Relaxed structures: ZnC2Se2

Biaxial strain was applied to ZnC2Se2 in the (010) plane. Positive strain is tensile. Indices refer to the conventional cell of the ordered crystal (Pc). The atoms and the rest of the lattice relaxed, so that the only stress is the imposed one.

ZnC2Se2 (Pc), -2.4% biaxial strain in the (010) plane, relaxed in PBEsol (GPAW):
{"group": "Pc", "cell": {"a": 5.105, "b": 4.48, "c": 6.677, "beta": 107.19}, "sites": [["C", "2a", 0.6469, 0.1707, 0.8911], ["C", "2a", 0.7555, 0.4103, 0.7851], ["Se", "2a", 0.272, 0.0178, 0.244], ["Se", "2a", 0.4605, 0.4067, 0.0729], ["Zn", "2a", 0.865, 0.2309, 0.5069]]}

ZnC2Se2 (Pc), -1.2% biaxial strain in the (010) plane, relaxed in PBEsol (GPAW):
{"group": "Pc", "cell": {"a": 5.168, "b": 4.444, "c": 6.759, "beta": 107.19}, "sites": [["C", "2a", 0.6456, 0.171, 0.8902], ["C", "2a", 0.754, 0.4117, 0.7858], ["Se", "2a", 0.2729, 0.0165, 0.2429], ["Se", "2a", 0.4637, 0.4071, 0.0736], ["Zn", "2a", 0.8638, 0.2292, 0.5075]]}

ZnC2Se2 (Pc), +1.2% biaxial strain in the (010) plane, relaxed in PBEsol (GPAW):
{"group": "Pc", "cell": {"a": 5.293, "b": 4.37, "c": 6.923, "beta": 107.19}, "sites": [["C", "2a", 0.6431, 0.1722, 0.8888], ["C", "2a", 0.7506, 0.4149, 0.7873], ["Se", "2a", 0.2742, 0.0144, 0.2416], ["Se", "2a", 0.4699, 0.4084, 0.075], ["Zn", "2a", 0.8622, 0.2255, 0.5073]]}

ZnC2Se2 (Pc), +2.4% biaxial strain in the (010) plane, relaxed in PBEsol (GPAW):
{"group": "Pc", "cell": {"a": 5.356, "b": 4.334, "c": 7.005, "beta": 107.19}, "sites": [["C", "2a", 0.6418, 0.1732, 0.8883], ["C", "2a", 0.7487, 0.4167, 0.7884], ["Se", "2a", 0.2742, 0.0132, 0.2414], ["Se", "2a", 0.4732, 0.4096, 0.0759], ["Zn", "2a", 0.8621, 0.2232, 0.5062]]}

ZnC2Se2 (Pc), +2.4% biaxial strain in the (010) plane, other dimensions held, relaxed in PBEsol (GPAW):
{"group": "Pc", "cell": {"a": 5.356, "b": 4.406, "c": 7.005, "beta": 107.19}, "sites": [["C", "2a", 0.6424, 0.1754, 0.8881], ["C", "2a", 0.748, 0.418, 0.7892], ["Se", "2a", 0.2767, 0.0103, 0.2407], ["Se", "2a", 0.473, 0.4067, 0.0772], ["Zn", "2a", 0.8598, 0.222, 0.5048]]}
